Computed properties of Pb4Br4I3Cl (Cm)

Pb4Br4I3Cl was derived from PbBrI (P21/m) by replacing 25% of the I by Cl in an ordered pattern.

How was it computed?
Structure relaxed by r2SCAN+rVV10 in our DFT code. Also run on that structure: the hybrid HSE06 (our DFT code). Relaxed separately: rVV10 (our DFT code).

Computing times, on virtual CPUs of a shared Intel Xeon server
Method | k-points | One run
r2SCAN+rVV10 (our DFT code) | 3×3×3 | 2.7 min on 2 CPUs
rVV10 (our DFT code) | 3×3×3 | 2.7 min on 1 CPU
rSCAN (VASP) | 3×3×3 | not given
HSE06 (our DFT code) | 2×2×2 | 4.4 min on 1 CPU
One run is the wall time to compute the 12-atom cell from scratch, at fixed geometry with those k-points, plus any analysis of its bands, orbitals and charges, which differs between methods. Semilocal runs correct the energies, forces and stresses of HSE06 (our DFT code) for a coarse k-mesh, and a single run's time leaves them out.

Spin-orbit coupling is left out of the properties listed below, though the crystal holds I and Pb. The formation energy's elemental references include the Br2 molecule and the I2 molecule. The HSE06 k-mesh is coarse, which can put its gap about 0.05 eV off.

What does the calculation predict?
Method | Band gap (eV) | Formation energy (eV/atom) | Volume per atom (Å³) | Harmonic-mean electron mass (m_e)
r2SCAN+rVV10 | 2.74 | −1.154 | 38.07 | 0.441
HSE06 | 3.17 | n/a | n/a | 0.433
rVV10 | 2.12 | −1.114 | 38.41 | 0.394

In r2SCAN+rVV10 the gap is direct in this ordered cell; the valence edge is mainly I p and Br p; the conduction edge is mainly Pb p.

What is known of its stability?
At 0 K, r2SCAN+rVV10 finds no imaginary vibration at the zone centre, though rVV10 finds a vibration that is very soft or unstable.

Where are the atoms?
data_Pb4Br4I3Cl
_symmetry_space_group_name_H-M 'Cm'
_symmetry_Int_Tables_number 8
_cell_length_a 14.311
_cell_length_b 8.901
_cell_length_c 8.368
_cell_angle_alpha 90
_cell_angle_beta 121.01
_cell_angle_gamma 90
loop_
_atom_site_label
_atom_site_fract_x
_atom_site_fract_y
_atom_site_fract_z
Br1 0.7384 0 0.992
Br2 0.2547 0 0.9965
Br3 0.4981 0.2532 0.0086
Cl1 0.2548 0 0.4814
I1 0.746 0 0.5183
I2 0.0097 0.2506 0.493
Pb1 0.49 0 0.7563
Pb2 0.0051 0 0.7629
Pb3 0.2477 0.2458 0.2447